Relaxed structures: FeSi

In FeSi, a fraction x of the Si atoms was replaced by Ge. Every composition used one cell of 16 atoms with 8 of these sites, and the atoms and the lattice relaxed.

Fe8Si7Ge (R3), relaxed in PBEsol:
{"group": "R3", "cell": {"a": 6.25, "c": 15.379}, "sites": [["Fe", "3a", 0, 0, 0.0551], ["Fe", "3a", 0, 0, 0.5567], ["Fe", "9b", 0.0129, 0.2545, 0.814], ["Fe", "9b", 0.0159, 0.2601, 0.3157], ["Ge", "3a", 0, 0, 0.2044], ["Si", "3a", 0, 0, 0.7042], ["Si", "9b", 0.1072, 0.7117, 0.0979], ["Si", "9b", 0.1086, 0.7135, 0.599]]}

Fe2SiGe (P21), spin-polarized, relaxed in r2SCAN:
{"group": "P2_1", "cell": {"a": 4.523, "b": 4.557, "c": 4.542, "beta": 90.81}, "sites": [["Fe", "2a", 0.1313, 0.8864, 0.3794], ["Fe", "2a", 0.3533, 0.6134, 0.8873], ["Ge", "2a", 0.3436, 0.406, 0.3981], ["Si", "2a", 0.1622, 0.0941, 0.9097]]}

Fe4SiGe3 (R3), spin-polarized, relaxed in r2SCAN:
{"group": "R3", "cell": {"a": 6.563, "c": 7.935}, "sites": [["Fe", "3a", 0, 0, 0.8773], ["Fe", "9b", 0.0188, 0.7586, 0.3747], ["Ge", "9b", 0.1023, 0.3968, 0.8026], ["Si", "3a", 0, 0, 0.5908]]}

Fe4SiGe3 (R3), spin-polarized, relaxed in PBEsol:
{"group": "R3", "cell": {"a": 6.458, "c": 7.843}, "sites": [["Fe", "3a", 0, 0, 0.3829], ["Fe", "9b", 0.0187, 0.7599, 0.873], ["Ge", "9b", 0.1031, 0.3935, 0.3023], ["Si", "3a", 0, 0, 0.0912]]}

FeGe (P213), spin-polarized, relaxed in r2SCAN:
{"group": "P2_13", "cell": {"a": 4.72}, "sites": [["Fe", "4a", 0.1154, 0.1154, 0.1154], ["Ge", "4a", 0.0947, 0.5947, 0.9053]]}

FeGe (P213), spin-polarized, relaxed in PBEsol:
{"group": "P2_13", "cell": {"a": 4.597}, "sites": [["Fe", "4a", 0.1139, 0.1139, 0.1139], ["Ge", "4a", 0.0919, 0.5919, 0.9081]]}
